Relaxed structures: RhCoAl2

The amount of Pd in RhCoAl2 was varied, by putting it in place of one Rh atom in cells of 32 and 16 atoms. In each cell the atoms and the lattice relaxed.

Pd substituting for Rh in RhCoAl2 (P4/mmm), 12.5% Pd, spin-polarized, relaxed in r2SCAN (VASP):
{"group": "I4/mmm", "cell": {"a": 8.261, "c": 11.591}, "sites": [["Al", "16n", 0, 0.2494, 0.3682], ["Al", "16n", 0, 0.2528, 0.1339], ["Co", "4d", 0, 0.5, 0.25], ["Co", "4e", 0, 0, 0.2494], ["Co", "8f", 0.25, 0.25, 0.25], ["Pd", "2a", 0, 0, 0], ["Rh", "2b", 0, 0, 0.5], ["Rh", "4c", 0, 0.5, 0], ["Rh", "8h", 0.2489, 0.2489, 0]]}

Pd substituting for Rh in RhCoAl2 (P4/mmm), 12.5% Pd, spin-polarized, relaxed in PBEsol (VASP):
{"group": "I4/mmm", "cell": {"a": 8.235, "c": 11.586}, "sites": [["Al", "16n", 0, 0.2495, 0.3685], ["Al", "16n", 0, 0.2527, 0.1335], ["Co", "4d", 0, 0.5, 0.25], ["Co", "4e", 0, 0, 0.2494], ["Co", "8f", 0.25, 0.25, 0.25], ["Pd", "2a", 0, 0, 0], ["Rh", "2b", 0, 0, 0.5], ["Rh", "4c", 0, 0.5, 0], ["Rh", "8h", 0.2489, 0.2489, 0]]}

Pd substituting for Rh in RhCoAl2 (P4/mmm), 25% Pd, spin-polarized, relaxed in r2SCAN (VASP):
{"group": "I4/mmm", "cell": {"a": 5.832, "c": 11.7}, "sites": [["Al", "16m", 0.2466, 0.2466, 0.3663], ["Co", "4d", 0, 0.5, 0.25], ["Co", "4e", 0, 0, 0.2471], ["Pd", "2a", 0, 0, 0], ["Rh", "2b", 0, 0, 0.5], ["Rh", "4c", 0, 0.5, 0]]}

Pd substituting for Rh in RhCoAl2 (P4/mmm), 25% Pd, spin-polarized, relaxed in PBEsol (VASP):
{"group": "I4/mmm", "cell": {"a": 5.822, "c": 11.655}, "sites": [["Al", "16m", 0.2469, 0.2469, 0.3667], ["Co", "4d", 0, 0.5, 0.25], ["Co", "4e", 0, 0, 0.2473], ["Pd", "2a", 0, 0, 0], ["Rh", "2b", 0, 0, 0.5], ["Rh", "4c", 0, 0.5, 0]]}
